Relaxed structures: Co2Ni3Cu

Films of Co2Ni3Cu with (0001) faces were cut to different thicknesses. Each has the bulk's composition, and bare surfaces. The in-plane lattice was held at the bulk's, and all atoms relaxed.

Co2Ni3Cu (P-3m1), spin-polarized, relaxed in r2SCAN:
{"group": "P-3m1", "cell": {"a": 4.944, "c": 6.091}, "sites": [["Co", "1a", 0, 0, 0], ["Co", "3e", 0, 0.5, 0], ["Cu", "2d", "1/3", "2/3", 0.6611], ["Ni", "6i", 0.1652, 0.3305, 0.3302]]}

Co2Ni3Cu (P-3m1), spin-polarized, relaxed in PBEsol:
{"group": "P-3m1", "cell": {"a": 4.911, "c": 6.05}, "sites": [["Co", "1a", 0, 0, 0], ["Co", "3e", 0, 0.5, 0], ["Cu", "2d", "1/3", "2/3", 0.6637], ["Ni", "6i", 0.1656, 0.3313, 0.3295]]}

The (0001) surface of Co2Ni3Cu (P-3m1), 6.1 Å film, spin-polarized, relaxed in r2SCAN:
12
Lattice="4.9444 0 0 -2.4722 4.282 0 0 0 17.0689" pbc="T T F"
Cu 0 2.855 6.445
Ni 1.236 0.714 6.553
Ni 3.708 0.714 6.553
Ni 2.472 2.855 6.553
Co 0 0 8.534
Co 2.472 0 8.534
Co -1.236 2.141 8.534
Co 1.236 2.141 8.534
Ni 0 1.427 10.515
Ni -1.236 3.568 10.515
Ni 1.236 3.568 10.515
Cu 2.472 1.427 10.624

The (0001) surface of Co2Ni3Cu (P-3m1), 6.1 Å film, spin-polarized, relaxed in PBEsol:
12
Lattice="4.9109 0 0 -2.4555 4.253 0 0 0 17.0689" pbc="T T F"
Cu 0 2.835 6.475
Ni 1.227 0.708 6.572
Ni 3.684 0.708 6.572
Ni 2.455 2.836 6.572
Co 0 0 8.534
Co 2.455 0 8.534
Co -1.228 2.126 8.534
Co 1.228 2.126 8.534
Ni 0 1.417 10.497
Ni -1.228 3.545 10.497
Ni 1.228 3.545 10.497
Cu 2.455 1.418 10.594

The (0001) surface of Co2Ni3Cu (P-3m1), 12.1 Å film, spin-polarized, relaxed in r2SCAN:
24
Lattice="4.9444 0 0 -2.4722 4.282 0 0 0 23.1191" pbc="T T F"
Cu 0 2.855 6.413
Ni 1.234 0.713 6.539
Ni 3.71 0.713 6.539
Ni 2.472 2.857 6.539
Co 0 0 8.531
Co -1.229 2.145 8.502
Co 1.229 2.145 8.502
Co 0 4.274 8.502
Ni 0 1.419 10.532
Ni -1.243 3.572 10.532
Ni 1.243 3.572 10.532
Cu 2.472 1.427 10.564
Ni 1.229 0.71 12.587
Ni 3.715 0.71 12.587
Cu 0 2.855 12.555
Ni 2.472 2.863 12.587
Co 0 0 14.588
Co 2.472 0.008 14.617
Co 1.243 2.137 14.617
Co 3.702 2.137 14.617
Ni 0 1.425 16.58
Ni -1.238 3.569 16.58
Ni 1.238 3.569 16.58
Cu 2.472 1.427 16.706

The (0001) surface of Co2Ni3Cu (P-3m1), 12.1 Å film, spin-polarized, relaxed in PBEsol:
24
Lattice="4.9109 0 0 -2.4555 4.253 0 0 0 23.1191" pbc="T T F"
Cu 0 2.835 6.454
Ni 1.226 0.708 6.575
Ni 3.685 0.708 6.575
Ni 2.455 2.838 6.575
Co -1.219 2.131 8.525
Co 1.219 2.131 8.525
Co 0 4.243 8.525
Co 0 0 8.554
Ni 0 1.411 10.532
Ni -1.234 3.548 10.532
Ni 1.234 3.548 10.532
Cu 2.455 1.418 10.557
Ni 1.222 0.705 12.588
Ni 3.689 0.705 12.588
Cu 0 2.835 12.562
Ni 2.455 2.842 12.588
Co 0 0 14.565
Co 2.455 0.01 14.595
Co 1.236 2.122 14.595
Co 3.675 2.122 14.595
Ni 0 1.415 16.544
Ni -1.23 3.545 16.544
Ni 1.23 3.545 16.544
Cu 2.455 1.418 16.665

The (0001) surface of Co2Ni3Cu (P-3m1), 18.2 Å film, spin-polarized, relaxed in r2SCAN:
36
Lattice="4.9444 0 0 -2.4722 4.282 0 0 0 29.1692" pbc="T T F"
Cu 0 2.855 6.386
Ni 1.235 0.713 6.512
Ni 3.71 0.713 6.512
Ni 2.472 2.856 6.512
Co 0 0 8.507
Co -1.23 2.144 8.476
Co 1.23 2.144 8.476
Co 0 4.275 8.476
Ni 0 1.419 10.506
Cu 2.472 1.427 10.545
Ni -1.243 3.572 10.506
Ni 1.243 3.572 10.506
Cu 0 2.855 12.522
Ni 1.226 0.708 12.57
Ni 3.718 0.708 12.57
Ni 2.472 2.866 12.57
Co 0 0 14.585
Co 2.472 0 14.585
Co -1.236 2.141 14.585
Co 1.236 2.141 14.585
Ni 0 1.416 16.599
Cu 2.472 1.427 16.647
Ni -1.246 3.574 16.599
Ni 1.246 3.574 16.599
Cu 0 2.855 18.625
Ni 1.229 0.71 18.663
Ni 3.715 0.71 18.663
Ni 2.472 2.863 18.663
Co 0 0 20.663
Co 2.472 0.007 20.693
Co 1.242 2.138 20.693
Co 3.703 2.138 20.693
Ni 0 1.426 22.657
Ni -1.238 3.569 22.657
Ni 1.238 3.569 22.657
Cu 2.472 1.427 22.784

The (0001) surface of Co2Ni3Cu (P-3m1), 18.2 Å film, spin-polarized, relaxed in PBEsol:
36
Lattice="4.9109 0 0 -2.4555 4.253 0 0 0 29.1692" pbc="T T F"
Cu 0 2.835 6.463
Ni 1.226 0.708 6.579
Ni 3.685 0.708 6.579
Ni 2.455 2.837 6.579
Co -1.22 2.131 8.528
Co 1.22 2.131 8.528
Co 0 4.245 8.528
Co 0 0 8.556
Ni 0 1.41 10.532
Ni -1.235 3.548 10.532
Ni 1.235 3.548 10.532
Cu 2.455 1.418 10.563
Ni 1.22 0.705 12.591
Ni 3.691 0.705 12.591
Cu 0 2.835 12.553
Ni 2.455 2.844 12.591
Co 0 0 14.585
Co 2.455 0 14.585
Co -1.228 2.126 14.585
Co 1.228 2.126 14.585
Ni 0 1.409 16.578
Cu 2.455 1.418 16.616
Ni -1.235 3.548 16.578
Ni 1.235 3.548 16.578
Ni 1.221 0.705 18.638
Ni 3.69 0.705 18.638
Cu 0 2.835 18.606
Ni 2.455 2.843 18.638
Co 0 0 20.614
Co 2.455 0.008 20.641
Co 1.235 2.122 20.641
Co 3.676 2.122 20.641
Ni 0 1.416 22.59
Ni -1.229 3.545 22.59
Ni 1.229 3.545 22.59
Cu 2.455 1.418 22.707
